Relaxed structures: NbWSSe3

In NbWSSe3, one W atom in 4 was replaced by V, Mo or Ta. All runs used one cell of 24 atoms, in which the atoms and the lattice relaxed.

V substituting for W in NbWSSe3 (P3m1), 1 in 4, relaxed in r2SCAN+D3(BJ) (VASP):
{"group": "P3m1", "cell": {"a": 6.709, "c": 12.686}, "sites": [["Nb", "1a", 0, 0, 0.743], ["Nb", "3d", 0.0116, 0.5058, 0.7407], ["S", "1c", "2/3", "1/3", 0.6256], ["S", "3d", 0.1643, 0.3286, 0.6212], ["Se", "1a", 0, 0, 0.1239], ["Se", "1a", 0, 0, 0.3824], ["Se", "1c", "2/3", "1/3", 0.8726], ["Se", "3d", 0.1666, 0.3332, 0.8785], ["Se", "3d", 0.5027, 0.0053, 0.3803], ["Se", "3d", 0.5028, 0.0056, 0.1261], ["V", "1c", "2/3", "1/3", 0.253], ["W", "3d", 0.167, 0.3339, 0.253]]}

V substituting for W in NbWSSe3 (P3m1), 1 in 4, relaxed in PBE+D3(BJ) (VASP):
{"group": "P3m1", "cell": {"a": 6.646, "c": 12.411}, "sites": [["Nb", "1a", 0, 0, 0.7418], ["Nb", "3d", 0.0004, 0.5002, 0.7415], ["S", "1c", "2/3", "1/3", 0.6187], ["S", "3d", 0.1666, 0.3332, 0.6183], ["Se", "1a", 0, 0, 0.1182], ["Se", "1a", 0, 0, 0.3873], ["Se", "1c", "2/3", "1/3", 0.8816], ["Se", "3d", 0.1668, 0.3336, 0.882], ["Se", "3d", 0.5029, 0.0058, 0.3846], ["Se", "3d", 0.503, 0.006, 0.121], ["V", "1c", "2/3", "1/3", 0.2524], ["W", "3d", 0.1665, 0.333, 0.2525]]}

Mo substituting for W in NbWSSe3 (P3m1), 1 in 4, relaxed in r2SCAN+D3(BJ) (VASP):
{"group": "P3m1", "cell": {"a": 6.695, "c": 12.736}, "sites": [["Mo", "1c", "2/3", "1/3", 0.2534], ["Nb", "1a", 0, 0, 0.7413], ["Nb", "3d", 0.0006, 0.5003, 0.7413], ["S", "1c", "2/3", "1/3", 0.6222], ["S", "3d", 0.1666, 0.3332, 0.6219], ["Se", "1a", 0, 0, 0.1246], ["Se", "1a", 0, 0, 0.3822], ["Se", "1c", "2/3", "1/3", 0.8763], ["Se", "3d", 0.0003, 0.5001, 0.3826], ["Se", "3d", 0.0003, 0.5002, 0.1242], ["Se", "3d", 0.1666, 0.3333, 0.8766], ["W", "3d", 0.1673, 0.3346, 0.2534]]}

Mo substituting for W in NbWSSe3 (P3m1), 1 in 4, relaxed in PBE+D3(BJ) (VASP):
{"group": "P3m1", "cell": {"a": 6.643, "c": 12.465}, "sites": [["Mo", "1c", "2/3", "1/3", 0.2529], ["Nb", "1a", 0, 0, 0.7415], ["Nb", "3d", 0.0001, 0.5, 0.7415], ["S", "1c", "2/3", "1/3", 0.6186], ["S", "3d", 0.1667, 0.3333, 0.6186], ["Se", "1a", 0, 0, 0.1195], ["Se", "1a", 0, 0, 0.3865], ["Se", "1c", "2/3", "1/3", 0.881], ["Se", "3d", 0.1667, 0.3334, 0.881], ["Se", "3d", 0.5001, 0.0002, 0.1192], ["Se", "3d", 0.5001, 0.0003, 0.3867], ["W", "3d", 0.1672, 0.3344, 0.253]]}

Ta substituting for W in NbWSSe3 (P3m1), 1 in 4, relaxed in r2SCAN+D3(BJ) (VASP):
{"group": "P3m1", "cell": {"a": 6.74, "c": 12.724}, "sites": [["Nb", "1a", 0, 0, 0.7403], ["Nb", "3d", 0.5059, 0.0119, 0.7421], ["S", "1c", "2/3", "1/3", 0.6195], ["S", "3d", 0.1686, 0.3371, 0.6248], ["Se", "1a", 0, 0, 0.1241], ["Se", "1a", 0, 0, 0.3814], ["Se", "1c", "2/3", "1/3", 0.881], ["Se", "3d", 0.0039, 0.502, 0.123], ["Se", "3d", 0.0042, 0.5021, 0.3827], ["Se", "3d", 0.1668, 0.3336, 0.8751], ["Ta", "1c", "2/3", "1/3", 0.2528], ["W", "3d", 0.1669, 0.3338, 0.2526]]}

Ta substituting for W in NbWSSe3 (P3m1), 1 in 4, relaxed in PBE+D3(BJ) (VASP):
{"group": "P3m1", "cell": {"a": 6.678, "c": 12.458}, "sites": [["Nb", "1a", 0, 0, 0.7417], ["Nb", "3d", 0.5001, 0.0002, 0.7415], ["S", "1c", "2/3", "1/3", 0.6194], ["S", "3d", 0.1666, 0.3332, 0.6193], ["Se", "1a", 0, 0, 0.1194], ["Se", "1a", 0, 0, 0.3861], ["Se", "1c", "2/3", "1/3", 0.8809], ["Se", "3d", 0.0036, 0.5018, 0.118], ["Se", "3d", 0.0041, 0.5021, 0.3876], ["Se", "3d", 0.1667, 0.3334, 0.8809], ["Ta", "1c", "2/3", "1/3", 0.2527], ["W", "3d", 0.1669, 0.3339, 0.2525]]}
